RuZr3N4 (I4/mmm)

RuZr3N4 was derived from HfZr3N4 (I4/mmm; itself made from ZrN by substitution) by replacing Hf by Ru.

Method
PBEsol: plane-wave DFT, gave the structure
MACE-MPA-0: machine-learned potential, relaxed for itself
r2SCAN: meta-GGA DFT, relaxed for itself

Computing times, on virtual CPUs of a shared Intel Xeon (Granite Rapids) server
Method | k-points | One run
PBEsol | 12×12×12 | 89 s on 1 CPU
r2SCAN | 12×12×12 | 2 min on 1 CPU
MACE-MPA-0 | n/a | under 1 s on 1 CPU
One run is the wall time to compute the 8-atom cell from scratch, at fixed geometry with those k-points, plus any analysis of its bands, orbitals and charges, which differs between methods.

A machine-learned potential finds that this structure, once disturbed, distorts and gains at least 20 meV per atom. The density of states is a broadened average over interpolated bands, and can be 20% or more from the value at the Fermi level itself.

Structure
The crystal is tetragonal (I4/mmm). Its primitive cell in JSON:
{"lattice_angstrom": [[-2.2647, 2.2647, 4.415], [2.2647, -2.2647, 4.415], [2.2647, 2.2647, -4.415]], "species": ["N", "N", "N", "N", "Zr", "Zr", "Zr", "Ru"], "fractional": [[0.7491, 0.7491, 0.0], [0.2509, 0.2509, 0.0], [0.0, 0.5, 0.5], [0.5, 0.0, 0.5], [0.5, 0.5, 0.0], [0.75, 0.25, 0.5], [0.25, 0.75, 0.5], [0.0, 0.0, 0.0]]}

Properties
Property | PBEsol | MACE-MPA-0 | r2SCAN
Formation energy (eV/atom) | −1.320 | −1.232 | −1.352
Volume per atom (Å³) | 11.32 | 11.58 | 11.59
Bulk modulus (GPa) | 275 | 227 | 266
Density of states at E_F (states/eV per atom) | 0.38 | n/a | 0.42
Shear modulus (GPa) | 114 | 95 | 113

It has no band gap in PBEsol, and the states at the Fermi level are mainly Zr d and Ru d.

Stability
At 0 K, PBEsol finds it unstable, with imaginary vibration at the zone centre (down to 121i cm⁻¹).